Relaxed structures: Cd3MgSe4

In Cd3MgSe4, every Se atom was replaced by S or Te. Each began in the structure of Cd3MgSe4, and the atoms and the lattice relaxed within its symmetry.

Cd3MgTe4 (Cmmm), unstable to distortion according to a learned potential, relaxed in PBEsol (Quantum ESPRESSO):
{"group": "Cmmm", "cell": {"a": 8.475, "b": 11.984, "c": 4.229}, "sites": [["Cd", "2b", 0, 0.5, 0], ["Cd", "4f", 0.25, 0.25, 0.5], ["Mg", "2a", 0, 0, 0], ["Te", "4h", 0.2463, 0, 0.5], ["Te", "4i", 0, 0.2488, 0]]}

Cd3MgS4 (Cmmm), held on the lattice of Cd3MgSe4, relaxed in PBEsol (Quantum ESPRESSO):
{"group": "Cmmm", "cell": {"a": 7.913, "b": 11.191, "c": 3.96}, "sites": [["Cd", "2b", 0, 0.5, 0], ["Cd", "4f", 0.25, 0.25, 0.5], ["Mg", "2a", 0, 0, 0], ["S", "4h", 0.2315, 0, 0.5], ["S", "4i", 0, 0.2609, 0]]}
